Crystal record: Bi4Al3GaO12 (P2)

This crystal was derived from BiGaO3 (Pcca) by replacing 75% of the Ga by Al in an ordered pattern.

r2SCAN: meta-GGA DFT (VASP), gave the structure
HSE06: hybrid DFT (VASP), at the r2SCAN geometry
PBEsol: plane-wave DFT (VASP), relaxed for itself

Computing times, on virtual CPUs of a shared Intel Xeon server
Method | k-points | One run
r2SCAN (VASP) | 4×4×2 | 5.3 min on 2 CPUs
PBEsol (VASP) | 4×4×2 | 4.9 min on 1 CPU
mBEEF (VASP) | 4×4×2 | 10 min on 2 CPUs
DSH (VASP) | 2×2×1 | 3.8 min on 4 CPUs
HSE06 (VASP) | 2×2×1 | 4.9 min on 4 CPUs
One run is the wall time to compute the 20-atom cell from scratch, at fixed geometry with those k-points, plus any analysis of its bands, orbitals and charges, which differs between methods. One run of DSH (VASP) leaves out the run for its permittivity.

Spin-orbit coupling is left out of the properties listed below, though the crystal holds Bi. A review of the runs doubts the band gap from DSH (VASP), as the k-points may have missed a band edge, or a crossing of bands.

The crystal is monoclinic (P2). Its primitive cell in extended XYZ format, in Å:
20
Lattice="5.3641 0.0142 0 0.0135 5.0789 0 0 0 9.9156" pbc="T T T"
O 2.686 1.955 2.484
O 2.653 3.195 7.396
O 0.009 3.131 2.484
O 0.042 1.891 7.396
O 3.225 1.177 9.412
O 2.124 3.881 0.572
O 4.834 3.923 9.412
O 0.571 1.205 0.572
O 0.587 3.88 5.491
O 4.781 1.208 4.389
O 2.108 1.206 5.491
O 3.278 3.892 4.389
Al 4.03 2.55 3.499
Al 1.348 2.543 6.374
Al 1.348 2.543 1.454
Ga 4.03 2.55 8.479
Bi 4.023 0.011 1.133
Bi 1.341 0.004 8.842
Bi 1.341 0.004 3.86
Bi 4.023 0.011 6.028

Al has 4 O at 1.77 to 1.79 Å; Ga has 4 O at 1.84 to 1.87 Å; Bi has 6 O at 2.16 to 2.74 Å.

At 0 K, the machine-learned potential SevenNet-0 finds no imaginary vibration in a supercell of 80 atoms.

Property | r2SCAN | HSE06 | PBEsol
Band gap (eV) | 2.69 | 3.44 | 2.12
Formation energy (eV/atom) | −2.165 | n/a | −2.038
Volume per atom (Å³) | 13.51 | n/a | 13.38
Harmonic-mean electron mass (m_e) | 0.380 | n/a | 0.359
Harmonic-mean hole mass (m_e) | 1.23 | n/a | 1.22

In r2SCAN the gap is indirect; the valence edge is mainly O p; the conduction edge is mainly Bi p and O s.